Relaxed structures: MgZn4S5

A uniaxial stress strained MgZn4S5 along [11-20]. Positive strain is tensile. Indices refer to the conventional cell of the ordered crystal (R3m). The atoms and the rest of the lattice relaxed, so that the only stress is the imposed one.

MgZn4S5 (R3m), -1.2% uniaxial strain along [11-20], relaxed in r2SCAN (VASP):
{"group": "Cm", "cell": {"a": 6.688, "b": 3.797, "c": 15.934, "beta": 98.01}, "sites": [["Mg", "2a", 0.2349, 0.5, 0.1993], ["S", "2a", 0.0846, 0, 0.2565], ["S", "2a", 0.1876, 0.5, 0.0442], ["S", "2a", 0.2165, 0, 0.6506], ["S", "2a", 0.4507, 0.5, 0.847], ["S", "2a", 0.4786, 0, 0.4533], ["Zn", "2a", 0.0026, 0, 0.9947], ["Zn", "2a", 0.0316, 0.5, 0.6016], ["Zn", "2a", 0.1308, 0, 0.4043], ["Zn", "2a", 0.2655, 0, 0.7985]]}

MgZn4S5 (R3m), -1.2% uniaxial strain along [11-20], relaxed in PBEsol (VASP):
{"group": "Cm", "cell": {"a": 6.655, "b": 3.777, "c": 15.878, "beta": 97.97}, "sites": [["Mg", "2a", 0.2647, 0, 0.8009], ["S", "2a", 0.02, 0.5, 0.5462], ["S", "2a", 0.0496, 0, 0.1535], ["S", "2a", 0.2839, 0.5, 0.3495], ["S", "2a", 0.314, 0, 0.9567], ["S", "2a", 0.4146, 0.5, 0.7421], ["Zn", "2a", 0.2346, 0.5, 0.2019], ["Zn", "2a", 0.3672, 0.5, 0.5948], ["Zn", "2a", 0.4689, 0, 0.3984], ["Zn", "2a", 0.4992, 0.5, 0.0061]]}

MgZn4S5 (R3m), -2.4% uniaxial strain along [11-20], relaxed in r2SCAN (VASP):
{"group": "Cm", "cell": {"a": 6.72, "b": 3.751, "c": 15.966, "beta": 97.96}, "sites": [["Mg", "2a", 0.2621, 0, 0.8009], ["S", "2a", 0.025, 0.5, 0.5465], ["S", "2a", 0.0481, 0, 0.1527], ["S", "2a", 0.2844, 0.5, 0.3492], ["S", "2a", 0.3086, 0, 0.9556], ["S", "2a", 0.4149, 0.5, 0.7433], ["Zn", "2a", 0.2356, 0.5, 0.2017], ["Zn", "2a", 0.3705, 0.5, 0.596], ["Zn", "2a", 0.4715, 0, 0.3987], ["Zn", "2a", 0.496, 0.5, 0.0055]]}

MgZn4S5 (R3m), -2.4% uniaxial strain along [11-20], relaxed in PBEsol (VASP):
{"group": "Cm", "cell": {"a": 6.688, "b": 3.731, "c": 15.913, "beta": 97.95}, "sites": [["Mg", "2a", 0.263, 0, 0.8011], ["S", "2a", 0.0248, 0.5, 0.5459], ["S", "2a", 0.0475, 0, 0.1533], ["S", "2a", 0.2848, 0.5, 0.3493], ["S", "2a", 0.3085, 0, 0.9565], ["S", "2a", 0.4154, 0.5, 0.7419], ["Zn", "2a", 0.2348, 0.5, 0.2022], ["Zn", "2a", 0.3698, 0.5, 0.595], ["Zn", "2a", 0.4721, 0, 0.3986], ["Zn", "2a", 0.4959, 0.5, 0.0063]]}

MgZn4S5 (R3m), -3.6% uniaxial strain along [11-20], relaxed in r2SCAN (VASP):
{"group": "Cm", "cell": {"a": 6.75, "b": 3.704, "c": 15.998, "beta": 97.91}, "sites": [["Mg", "2a", 0.2399, 0.5, 0.1989], ["S", "2a", 0.0846, 0, 0.257], ["S", "2a", 0.1953, 0.5, 0.0447], ["S", "2a", 0.215, 0, 0.651], ["S", "2a", 0.4535, 0.5, 0.8476], ["S", "2a", 0.4715, 0, 0.4536], ["Zn", "2a", 0.0057, 0, 0.9944], ["Zn", "2a", 0.0257, 0.5, 0.601], ["Zn", "2a", 0.1283, 0, 0.4037], ["Zn", "2a", 0.2638, 0, 0.7982]]}

MgZn4S5 (R3m), -3.6% uniaxial strain along [11-20], relaxed in PBEsol (VASP):
{"group": "Cm", "cell": {"a": 6.719, "b": 3.686, "c": 15.946, "beta": 97.92}, "sites": [["Mg", "2a", 0.2388, 0.5, 0.1987], ["S", "2a", 0.0839, 0, 0.2584], ["S", "2a", 0.196, 0.5, 0.0437], ["S", "2a", 0.2147, 0, 0.6509], ["S", "2a", 0.4544, 0.5, 0.8469], ["S", "2a", 0.4711, 0, 0.4543], ["Zn", "2a", 0.0063, 0, 0.9934], ["Zn", "2a", 0.0251, 0.5, 0.6012], ["Zn", "2a", 0.1282, 0, 0.4048], ["Zn", "2a", 0.2648, 0, 0.7976]]}

MgZn4S5 (R3m), -3.6% uniaxial strain along [11-20], other dimensions held, relaxed in r2SCAN (VASP):
{"group": "Cm", "cell": {"a": 6.656, "b": 3.704, "c": 15.902, "beta": 98.02}, "sites": [["Mg", "2a", 0.2383, 0.5, 0.1987], ["S", "2a", 0.0853, 0, 0.2571], ["S", "2a", 0.1932, 0.5, 0.0447], ["S", "2a", 0.2151, 0, 0.6511], ["S", "2a", 0.453, 0.5, 0.8476], ["S", "2a", 0.4737, 0, 0.4537], ["Zn", "2a", 0.0048, 0, 0.9943], ["Zn", "2a", 0.0268, 0.5, 0.601], ["Zn", "2a", 0.1285, 0, 0.4037], ["Zn", "2a", 0.2646, 0, 0.7981]]}

MgZn4S5 (R3m), -3.6% uniaxial strain along [11-20], other dimensions held, relaxed in PBEsol (VASP):
{"group": "Cm", "cell": {"a": 6.622, "b": 3.686, "c": 15.844, "beta": 98.01}, "sites": [["Mg", "2a", 0.2364, 0.5, 0.1984], ["S", "2a", 0.084, 0, 0.2584], ["S", "2a", 0.193, 0.5, 0.0438], ["S", "2a", 0.2154, 0, 0.651], ["S", "2a", 0.4535, 0.5, 0.847], ["S", "2a", 0.4744, 0, 0.4544], ["Zn", "2a", 0.0045, 0, 0.9934], ["Zn", "2a", 0.0272, 0.5, 0.6012], ["Zn", "2a", 0.1297, 0, 0.4048], ["Zn", "2a", 0.2652, 0, 0.7976]]}
